Crystal record: K4PtP2S8 (P-1)

This crystal was modelled from K4PdP2S8 (P-1) by replacing Pd by Pt.

How was it computed?
We optimised the atoms and lattice with plane-wave HSE06 in our DFT code, keeping the symmetry. We then ran G0W0@r2SCAN (VASP) on the result. For comparison we relaxed it with r2SCAN (our DFT code).

Computing times, on virtual CPUs of a shared AMD EPYC server
Method | k-points | One run
HSE06 (our DFT code) | 3×3×2 | 57 s on 2 CPUs
r2SCAN (our DFT code) | 4×4×3 | 1.9 min on 1 CPU
r2SCAN+rVV10 (our DFT code) | 4×4×3 | 89 s on 2 CPUs
B3LYP (our DFT code) | 3×3×2 | 58 s on 2 CPUs
G0W0@r2SCAN (VASP) | 2×2×1 | not given
evGW0@PBEsol (VASP) | 2×2×1 | not given
One run is the wall time to compute the 15-atom cell from scratch, at fixed geometry with those k-points, plus any analysis of its bands, orbitals and charges, which differs between methods. Semilocal runs correct the energies, forces and stresses of HSE06 (our DFT code) and B3LYP (our DFT code) for a coarse k-mesh, and a single run's time leaves them out.

The G0W0@r2SCAN gap is rough, as its basis and k-mesh aren't fully converged. Spin-orbit coupling is left out of the properties listed below, though the crystal holds Pt. The formation energy's elemental references include orthorhombic P and the S8 molecule. The HSE06 k-mesh is coarse, which can put its gap about 0.05 eV off.

Where are the atoms?
The crystal is triclinic (P-1). Its primitive cell in extended XYZ format, in Å:
15
Lattice="6.4812 -0.0452 -0.0796 0.609 7.0173 0.059 1.1144 0.3325 9.0938" pbc="T T T"
P 2.134 2.08 6.717
P 6.07 5.225 2.356
S 1.517 5.686 1.744
S 6.688 1.619 7.329
S 2.76 3.879 7.364
S 5.445 3.426 1.71
S 2.28 1.892 4.715
S 5.925 5.413 4.358
S 3.035 0.53 7.778
S 5.17 6.774 1.295
K 2.719 5.628 4.772
K 5.485 1.677 4.301
K 2.116 2.44 1.255
K 6.089 4.865 7.819
Pt 0 0 0

P has 4 S at 2.01 to 2.09 Å.

What does the calculation predict?
Method | Band gap (eV) | Formation energy (eV/atom) | Volume per atom (Å³)
HSE06 | 3.29 | −0.964 | 27.62
G0W0@r2SCAN | 4.02 | n/a | n/a
r2SCAN | 2.35 | −1.017 | 26.53

In HSE06 the gap is direct. The self-consistent evGW0@PBEsol in the program VASP gives a band gap of 4.00 eV.

What is known of its stability?
At 0 K, HSE06 finds no imaginary vibration at the zone centre.